Triclinic Cd2Zn4Se4STe from first principles

Cd2Zn4Se4STe was derived from Mg2Zn4S5Te (P3; itself made from ZnS by substitution) by replacing 80% of the S by Se in an ordered pattern, then replacing Mg by Cd.

Structure relaxed by r2SCAN in our DFT code. Also run on that structure: the hybrid HSE06 (VASP). Relaxed separately: PBEsol (our DFT code).

Computing times, on virtual CPUs of a shared AMD EPYC server
Method | k-points | One run
r2SCAN (our DFT code) | 4×4×4 | 2.6 min on 1 CPU
PBEsol (our DFT code) | 4×4×4 | 2 min on 1 CPU
SCAN+rVV10 (VASP) | 4×4×4 | not given
r2SCAN+D3(BJ)-ATM (our DFT code) | 4×4×4 | 96 s on 1 CPU
HSE06 (VASP) | 2×2×2 | not given
DD-r2SCANH (VASP) | 2×2×2 | not given
One run is the wall time to compute the 12-atom cell from scratch, at fixed geometry with those k-points, plus any analysis of its bands, orbitals and charges, which differs between methods. One run of DD-r2SCANH (VASP) leaves out the run for its permittivity.

Spin-orbit coupling is left out of the properties listed below, though the crystal holds Te. The formation energy's elemental references include the S8 molecule.

The crystal is triclinic, P1 (No. 1), with a = 6.758 Å, b = 7.148 Å, c = 7.164 Å, α = 60.1°, β = 89.9°, γ = 89.8°. Its sites are Cd (0.996, 0.001, 0.009), (0.024, 0.678, 0.656); Se (0.603, 0.000, 0.003), (0.135, 0.326, 0.649), (0.633, 0.330, 0.333), (0.135, 0.648, 0.025); S (0.136, 0.025, 0.326); Zn (0.498, 0.316, 0.661), (0.001, 0.322, 0.333), (0.498, 0.660, 0.023), (0.482, 0.024, 0.317); Te (0.609, 0.670, 0.664).

Property | r2SCAN | HSE06 | PBEsol
Band gap (eV) | 1.63 | 2.14 | 1.05
Formation energy (eV/atom) | −0.780 | n/a | −0.602
Volume per atom (Å³) | 25.01 | n/a | 24.47
Mean static permittivity | 9.7 | n/a | n/a
Bulk modulus (GPa) | n/a | n/a | 59
Harmonic-mean electron mass (m_e) | 0.126 | n/a | 0.092

In r2SCAN the gap is direct.

At 0 K, r2SCAN finds no imaginary vibration at the zone centre.